Trigonal Ga3NPAs from first principles

The starting structure is that of GaAs (F-43m), with 1/3 of the As replaced by N and 1/3 of the As replaced by P in one ordered arrangement.

LDA: plane-wave DFT (VASP), gave the structure
PET-OMat-S: machine-learned potential, relaxed for itself

Computing times, on virtual CPUs of a shared server
Method | k-points | One run
LDA (VASP) | 12×12×4 | not given
r2SCAN (GPAW) | 12×12×4 | 4.4 min on 6 CPUs
HSE03 (VASP) | 7×7×2 | not given
PET-OMat-S | n/a | under 1 s on 1 CPU
One run is the wall time to compute the 6-atom cell from scratch, at fixed geometry with those k-points, plus any analysis of its bands, orbitals and charges, which differs between methods.

The density of states is a broadened average over interpolated bands, and can be 20% or more from the value at the Fermi level itself. The formation energy's elemental references include orthorhombic P.

{"space_group": "P3m1 (No. 156)", "abc_angstrom": [3.653, 3.653, 9.055], "angles": [90, 90, 120], "sites": [["N", "1b", 0.3333, 0.6667, 0.9105], ["P", "1c", 0.6667, 0.3333, 0.5989], ["Ga", "1a", 0, 0, 0.9657], ["Ga", "1c", 0.6667, 0.3333, 0.3446], ["Ga", "1b", 0.3333, 0.6667, 0.6965], ["As", "1a", 0, 0, 0.2338]]}

At 0 K, PET-OMat-S finds no imaginary vibration in a supercell of 24 atoms.

Method | Formation energy (eV/atom) | Volume per atom (Å³) | Bulk modulus (GPa) | Density of states at E_F (states/eV per atom)
LDA | −0.238 | 17.44 | n/a | 0.08
PET-OMat-S | −0.170 | 18.64 | 79 | n/a

It has no band gap in LDA.